Relaxed structures: Cd3SSe2

Films of Cd3SSe2 with (100) faces were cut to different thicknesses. Each has the bulk's composition, and bare surfaces. Indices refer to the conventional cell of the ordered crystal (Imm2). On the cubic axes of the simpler crystal in which S and Se aren't told apart, (100) is of the type {110}. The in-plane lattice was held at the bulk's, and all atoms relaxed.

The (100) surface of Cd3SSe2 (Imm2), 4.3 Å film, relaxed in r2SCAN (VASP):
12
Lattice="12.8458 0 0 0 6.0477 0 0 0 15.1603" pbc="T T F"
Se 4.245 4.307 6.219
Se 8.6 4.307 6.219
S 0 4.309 6.496
Cd 6.423 3.231 7.149
Cd 2.115 3.262 7.289
Cd 10.731 3.262 7.289
Cd 4.308 0.239 7.871
Cd 8.538 0.239 7.871
Cd 0 0.207 8.011
S 6.423 1.285 8.664
Se 2.177 1.283 8.941
Se 10.668 1.283 8.941

The (100) surface of Cd3SSe2 (Imm2), 6.5 Å film, relaxed in r2SCAN (VASP):
18
Lattice="12.8458 0 0 0 6.0477 0 0 0 17.3206" pbc="T T F"
Se 4.305 4.522 6.329
Se 8.541 4.522 6.329
S 0 4.504 6.453
Cd 6.423 3.169 6.948
Cd 2.108 3.299 6.917
Cd 10.738 3.299 6.917
Se 2.155 1.333 8.66
S 6.423 1.32 8.66
Se 10.691 1.333 8.66
Cd 0 5.789 8.66
Cd 4.345 5.819 8.66
Cd 8.501 5.819 8.66
Cd 6.423 3.169 10.373
Cd 2.108 3.299 10.404
Cd 10.738 3.299 10.404
S 0 4.504 10.868
Se 4.305 4.522 10.992
Se 8.541 4.522 10.992

The (100) surface of Cd3SSe2 (Imm2), 8.6 Å film, relaxed in r2SCAN (VASP):
24
Lattice="12.8458 0 0 0 6.0477 0 0 0 19.4809" pbc="T T F"
Se 4.294 4.495 6.274
Se 8.552 4.495 6.274
S 0 4.484 6.45
Cd 2.113 3.345 7.068
Cd 6.423 3.254 7.09
Cd 10.733 3.345 7.068
Cd 0 5.866 8.543
Cd 4.34 5.958 8.454
Cd 8.506 5.958 8.454
S 6.423 1.385 8.749
Se 2.141 1.387 8.787
Se 10.705 1.387 8.787
S 0 4.409 10.732
Se 4.282 4.411 10.694
Se 8.564 4.411 10.694
Cd 6.423 2.842 10.938
Cd 2.083 2.934 11.027
Cd 10.763 2.934 11.027
Cd 0 0.23 12.391
Cd 4.31 0.321 12.413
Cd 8.536 0.321 12.413
S 6.423 1.46 13.031
Se 2.129 1.471 13.207
Se 10.717 1.471 13.207
